LuZnF5 (C2/c)

This crystal was built from YCoF5 (C2/c) by replacing Y by Lu, then replacing Co by Zn.

Method
We optimised the atoms and lattice with plane-wave r2SCAN in VASP, keeping the symmetry. We then ran the hybrid HSE06 (VASP) on the result. For comparison we relaxed it with PBEsol (GPAW).

Computing times, on virtual CPUs of a shared Intel Xeon server
Method | k-points | One run
r2SCAN (VASP) | 5×5×4 | not given
r2SCAN (GPAW) | 5×5×4 | 41 min on 8 CPUs
PBEsol (GPAW) | 5×5×4 | 5 min on 6 CPUs
HSE06 (VASP) | 3×3×2 | not given
HSE06+BSE (VASP) | 4×4×3 | not given
One run is the wall time to compute the 14-atom cell from scratch, at fixed geometry with those k-points, plus any analysis of its bands, orbitals and charges, which differs between methods. The time of a method with +BSE in its name includes its semilocal bands and screening, but not the run whose gap it borrows.

Structure
The crystal is monoclinic (C2/c). Its primitive cell in fractional coordinates:
a, b, c = 5.534, 5.534, 7.393 Å; α, β, γ = 109.12°, 109.12°, 73.47°
F 0.887 0.113 0.25
F 0.113 0.887 0.75
F 0.6952 0.3271 0.9635
F 0.3048 0.6729 0.0365
F 0.6729 0.3048 0.5365
F 0.3271 0.6952 0.4635
F 0.211 0.2708 0.6266
F 0.789 0.7292 0.3734
F 0.7292 0.789 0.8734
F 0.2708 0.211 0.1266
Zn 0 0 0
Zn 0 0 0.5
Lu 0.5549 0.4451 0.25
Lu 0.4451 0.5549 0.75

Lu has 7 F at 2.10 to 2.32 Å; Zn has 6 F at 1.96 to 2.12 Å.

Stability
At 0 K, the machine-learned potential PET-OMat-S finds no imaginary vibration in a supercell of 56 atoms.

Properties
Property | Method and value
Band gap (eV) | r2SCAN gives 5.57, HSE06 gives 7.39, PBEsol gives 4.81
Formation energy (eV/atom) | r2SCAN gives −3.576, PBEsol gives −3.240
Volume per atom (Å³) | r2SCAN gives 14.15, PBEsol gives 14.08
Harmonic-mean electron mass (m_e) | r2SCAN gives 0.536, PBEsol gives 0.525

In r2SCAN the gap is nearly direct; the valence edge is mainly F p and Zn d; the conduction edge is mainly Zn s and F s.